Relaxed structures: Na2Nb2O3S3

In Na2Nb2O3S3, every S atom was replaced by Se or Te. Each began in the structure of Na2Nb2O3S3, and the atoms and the lattice relaxed within its symmetry.

Na2Nb2O3Se3 (R3), held on the lattice of Na2Nb2O3S3, relaxed in PBE:
{"group": "R3", "cell": {"a": 6.076, "c": 16.043}, "sites": [["Na", "3a", 0, 0, 0.2309], ["Na", "3a", 0, 0, 0.8062], ["Nb", "3a", 0, 0, 0.5292], ["Nb", "3a", 0, 0, 0.9842], ["O", "9b", 0.0039, 0.5667, 0.2353], ["Se", "9b", 0.058, 0.3633, 0.0624]]}
